SnPt3O8 (C2/m)

This crystal was built from PtO2 (Pnnm) by replacing 25% of the Pt by Sn in an ordered pattern.

How was it computed?
Structure relaxed by r2SCAN in the program VASP. Also run on that structure: the hybrid HSE06 (VASP).

Computing times, on virtual CPUs of a shared Intel Xeon server
Method | k-points | One run
r2SCAN (VASP) | 6×6×6 | 4 min on 2 CPUs
mBJ (VASP) | 6×6×6 | 19 min on 2 CPUs
MVS (VASP) | 6×6×6 | 4.5 min on 2 CPUs
M08-SO (VASP) | 3×3×3 | 7.7 min on 12 CPUs
HSE06 (VASP) | 3×3×3 | 5.9 min on 12 CPUs
One run is the wall time to compute the 12-atom cell from scratch, at fixed geometry with those k-points, plus any analysis of its bands, orbitals and charges, which differs between methods.

Spin-orbit coupling is left out of the properties listed below, though the crystal holds Pt. The thermal expansion is from quasi-harmonic theory to first order, for the perfect crystal. Against 74 measured crystals, r2SCAN's mean coefficient was typically 10% off, and one time in ten 30% or more. PBEsol's was no worse, at 9% and 21%. The phonons were computed in supercells, with k-meshes of their own. The learned potential's expansion is only a rough guide: typically 10% off PBEsol's, and at times a third or more.

Where are the atoms?
The crystal is monoclinic (C2/m). Its primitive cell in POSCAR format:
SnPt3O8
1.0
0.0059 4.5978 3.1857
-0.0059 -4.5978 3.1857
4.5725 0.0062 -3.1857
O Sn Pt
8 1 3
Direct
0.3133 0.9692 0.2825
0.8107 0.456 0.2666
0.6867 0.0308 0.7175
0.1893 0.544 0.7334
0.7139 0.5537 0.7742
0.2204 0.0602 0.7742
0.7796 0.9398 0.2258
0.2861 0.4463 0.2258
0 0 0
0.5 0.5 0
0.7482 0.2482 0.5
0.2518 0.7518 0.5

What is known of its stability?
At 0 K, r2SCAN finds no imaginary vibration at the zone centre. Its r2SCAN energy of mixing from PtO2 and SnO2 in the Pnnm structure is +21 meV/atom.

What does the calculation predict?
Method | Band gap (eV) | Formation energy (eV/atom) | Volume per atom (Å³) | Mean linear thermal expansion coefficient at 300 K (10⁻⁶/K)
r2SCAN | 0.66 | −0.934 | 11.16 | 5.05
HSE06 | 1.84 | n/a | n/a | n/a

In r2SCAN the gap is indirect; the valence edge is mainly O p and Pt d; the conduction edge is mainly Pt d and O p. M08-SO typically makes a semiconductor's gap 1.7 eV too wide. The hybrid M08-SO in the program VASP disagrees on the band gap, giving 5.30 eV. The machine-learned potential PET-OMAD-S disagrees on the mean linear thermal expansion coefficient at 300 K, giving 7.13 × 10⁻⁶/K.